Relaxed structures: RbTl2Bi

Biaxial strain was applied to RbTl2Bi in the (001) plane. Positive strain is tensile. The atoms and the rest of the lattice relaxed, so that the only stress is the imposed one.

RbTl2Bi (Fm-3m), relaxed in LDA (SIESTA):
{"group": "Fm-3m", "cell": {"a": 7.98}, "sites": [["Bi", "4a", 0, 0, 0], ["Rb", "4b", 0, 0, 0.5], ["Tl", "8c", 0.25, 0.25, 0.25]]}

RbTl2Bi (Fm-3m), -0.8% biaxial strain in the (001) plane, relaxed in PBE (GPAW):
{"group": "I4/mmm", "cell": {"a": 5.816, "c": 8.386}, "sites": [["Bi", "2a", 0, 0, 0], ["Rb", "2b", 0, 0, 0.5], ["Tl", "4d", 0, 0.5, 0.25]]}

RbTl2Bi (Fm-3m), -0.8% biaxial strain in the (001) plane, relaxed in LDA (SIESTA):
{"group": "I4/mmm", "cell": {"a": 5.598, "c": 8.077}, "sites": [["Bi", "2a", 0, 0, 0], ["Rb", "2b", 0, 0, 0.5], ["Tl", "4d", 0, 0.5, 0.25]]}

RbTl2Bi (Fm-3m), +0.8% biaxial strain in the (001) plane, relaxed in PBE (GPAW):
{"group": "I4/mmm", "cell": {"a": 5.91, "c": 8.204}, "sites": [["Bi", "2a", 0, 0, 0], ["Rb", "2b", 0, 0, 0.5], ["Tl", "4d", 0, 0.5, 0.25]]}

RbTl2Bi (Fm-3m), +0.8% biaxial strain in the (001) plane, relaxed in LDA (SIESTA):
{"group": "I4/mmm", "cell": {"a": 5.689, "c": 7.89}, "sites": [["Bi", "2a", 0, 0, 0], ["Rb", "2b", 0, 0, 0.5], ["Tl", "4d", 0, 0.5, 0.25]]}

RbTl2Bi (Fm-3m), +1.6% biaxial strain in the (001) plane, relaxed in PBE (GPAW):
{"group": "I4/mmm", "cell": {"a": 5.957, "c": 8.121}, "sites": [["Bi", "2a", 0, 0, 0], ["Rb", "2b", 0, 0, 0.5], ["Tl", "4d", 0, 0.5, 0.25]]}

RbTl2Bi (Fm-3m), +1.6% biaxial strain in the (001) plane, relaxed in LDA (SIESTA):
{"group": "I4/mmm", "cell": {"a": 5.734, "c": 7.804}, "sites": [["Bi", "2a", 0, 0, 0], ["Rb", "2b", 0, 0, 0.5], ["Tl", "4d", 0, 0.5, 0.25]]}

RbTl2Bi (Fm-3m), +1.6% biaxial strain in the (001) plane, other dimensions held, relaxed in PBE (GPAW):
{"group": "I4/mmm", "cell": {"a": 5.957, "c": 8.292}, "sites": [["Bi", "2a", 0, 0, 0], ["Rb", "2b", 0, 0, 0.5], ["Tl", "4d", 0, 0.5, 0.25]]}

RbTl2Bi (Fm-3m), +1.6% biaxial strain in the (001) plane, other dimensions held, relaxed in LDA (SIESTA):
{"group": "I4/mmm", "cell": {"a": 5.734, "c": 7.981}, "sites": [["Bi", "2a", 0, 0, 0], ["Rb", "2b", 0, 0, 0.5], ["Tl", "4d", 0, 0.5, 0.25]]}
